Relaxed structures: ZnSiO3

The amount of Ga in ZnSiO3 was varied, by putting it in place of one Si atom in cells of 40 and 20 atoms. In each cell the atoms and the lattice relaxed.

Ga substituting for Si in ZnSiO3 (R32), 12.5% Ga, spin-polarized, relaxed in PBE (VASP):
{"group": "R3", "cell": {"a": 9.98, "c": 13.012}, "sites": [["Ga", "3a", 0, 0, 0.8892], ["O", "9b", 0.0042, 0.6348, 0.9967], ["O", "9b", 0.0056, 0.3195, 0.503], ["O", "9b", 0.0197, 0.8517, 0.1686], ["O", "9b", 0.03, 0.2002, 0.334], ["O", "9b", 0.142, 0.0067, 0.0083], ["O", "9b", 0.1589, 0.6713, 0.1649], ["O", "9b", 0.1593, 0.6762, 0.496], ["O", "9b", 0.1695, 0.4678, 0.3345], ["Si", "3a", 0, 0, 0.0999], ["Si", "9b", 0.0059, 0.5054, 0.1004], ["Si", "9b", 0.1652, 0.3335, 0.2319], ["Zn", "3a", 0, 0, 0.3803], ["Zn", "3a", 0, 0, 0.6072], ["Zn", "9b", 0.006, 0.5061, 0.3891], ["Zn", "9b", 0.0069, 0.5023, 0.6138]]}

Ga substituting for Si in ZnSiO3 (R32), 25% Ga, relaxed in PBE (VASP):
20
Lattice="-5.0036 0 0 2.5018 -4.3333 0 0 2.8889 8.7702" pbc="T T T"
Zn -2.502 -1.444 0.745
Si 0 0 1.3
O 1.778 -2.97 2.13
O -0.819 -1.308 2.13
O -3.461 -0.055 2.13
Ga 0 -2.889 2.912
Zn -2.502 -1.444 3.7
O 0.691 -1.695 4.502
O -1.813 0.249 4.502
O -3.881 1.446 4.502
Zn 0 0 5.129
Si -2.502 1.444 5.693
O -0.904 -1.575 6.614
O -3.188 0.005 6.614
O -0.912 1.57 6.614
Si -2.502 -1.444 7.445
Zn 0 0 7.982
O 1.161 -1.416 8.739
O -1.806 -0.297 8.739
O 0.646 1.713 8.739
